Ba2SrAl3Ge3H3 (R3)

Ba2SrAl3Ge3H3 was modelled from BaAlGeH (P3m1) by replacing 33.3% of the Ba by Sr in an ordered pattern.

How was it computed?
Structure relaxed by PBEsol in the program VASP. Also run on that structure: the hybrid PBE0@PBE (GPAW). Relaxed separately: the machine-learned potential PET-OMAD-S.

Computing times, on virtual CPUs of a shared server
Method | k-points | One run
PBEsol (VASP) | 4×4×4 | not given
SCAN (VASP) | 4×4×4 | not given
PBE0@PBE (GPAW) | 2×2×2 | 50 s on 2 CPUs
PET-OMAD-S | n/a | under 1 s on 1 CPU
One run is the wall time to compute the 12-atom cell from scratch, at fixed geometry with those k-points, plus any analysis of its bands, orbitals and charges, which differs between methods.

The thermal expansion is from quasi-harmonic theory to first order, for the perfect crystal. Against 85 measured crystals, PBEsol's mean coefficient was typically 8% off in insulators and 12% in metals, mostly too low, and one time in ten a quarter off or more. The phonons were computed in supercells, with k-meshes of their own. The learned potential's expansion is only a rough guide: typically 10% off PBEsol's, and at times a third or more. A review of the runs doubts the band gap, as the k-points may have missed a band edge, or a crossing of bands.

Where are the atoms?
The crystal is trigonal (R3). Its primitive cell in extended XYZ format, in Å:
12
Lattice="4.2963 0 5.0152 -2.1482 3.7207 5.0152 -2.1482 -3.7207 5.0152" pbc="T T T"
H -0.062 -0.05 4.943
H 0.075 -0.029 9.958
H 2.136 -3.641 9.958
Al -0.025 -0.021 3.196
Al 0.031 -0.012 8.212
Al -0.005 0.032 13.227
Ge -0.031 -2.482 7.755
Ge 2.162 1.268 7.755
Ge -2.131 1.214 7.755
Sr -2.148 -1.24 5.518
Ba 0 2.48 5.489
Ba 2.148 -1.24 5.496

What is known of its stability?
At 0 K, PBEsol finds no imaginary vibration at the zone centre.

What does the calculation predict?
Property | PBEsol | PBE0@PBE | PET-OMAD-S
Band gap (eV) | 0.70 | 1.79 | n/a
Formation energy (eV/atom) | −0.564 | n/a | −0.549
Volume per atom (Å³) | 20.04 | n/a | 20.10
Mean linear thermal expansion coefficient at 300 K (10⁻⁶/K) | 13.0 | n/a | 17.2

In PBEsol the gap is indirect; the valence edge is mainly Ge p and H s.